Crystal record: HfTiV2Ge2 (Cmmm)

This crystal was built from HfTiV2Ge2 (I4mm) by rearranging the Ti and Hf atoms into a pattern of space group Cmmm.

How was it computed?
r2SCAN: meta-GGA DFT (VASP), gave the structure
PBEsol: plane-wave DFT (Quantum ESPRESSO), relaxed for itself
PET-OMAD-S: machine-learned potential, relaxed for itself
optPBE-vdW: plane-wave DFT (VASP), at the r2SCAN geometry

Computing times, on virtual CPUs of a shared AMD EPYC server
Method | k-points | One run
r2SCAN (VASP) | 6×6×6 | not given
r2SCAN (GPAW) | 6×6×6 | 7.3 min on 8 CPUs
PBEsol (Quantum ESPRESSO) | 6×6×6 | not given
optPBE-vdW (VASP) | 6×6×6 | not given
PET-OMAD-S | n/a | under 1 s on 1 CPU
One run is the wall time to compute the 12-atom cell from scratch, at fixed geometry with those k-points, plus any analysis of its bands, orbitals and charges, which differs between methods.

optPBE-vdW is a nonlocal van der Waals functional whose exchange was fitted to molecular dimers. The density of states is a broadened average over interpolated bands, and can be 20% or more from the value at the Fermi level itself. The k-mesh alone can make changes of about 3% in the density of states, so its trend here is hardly resolved.

What does the calculation predict?
Property | r2SCAN | PBEsol | PET-OMAD-S | optPBE-vdW
Formation energy (eV/atom) | −0.647 | −0.635 | −0.634 | n/a
Volume per atom (Å³) | 15.74 | 15.41 | 15.43 | n/a
Density of states within 0.4 eV of E_F (states/eV per atom) | 0.56 | 0.62 | n/a | 0.66

It has no band gap in r2SCAN, and the states at the Fermi level are mainly V d and Ti d.

What is known of its stability?
At 0 K, PET-OMAD-S finds it unstable, with imaginary vibration at the zone centre (down to 37i cm⁻¹). In r2SCAN another ordering, of space group I4mm, lies 3 meV/atom lower.

Where are the atoms?
{"space_group": "Cmmm (No. 65)", "abc_angstrom": [5.165, 14.164, 5.165], "angles": [90, 90, 90], "sites": [["Ti", "4i", 0, 0.3248, 0], ["Hf", "4j", 0, 0.1776, 0.5], ["V", "8o", 0.2493, 0, 0.2475], ["Ge", "4j", 0, 0.3705, 0.5], ["Ge", "4i", 0, 0.1333, 0]]}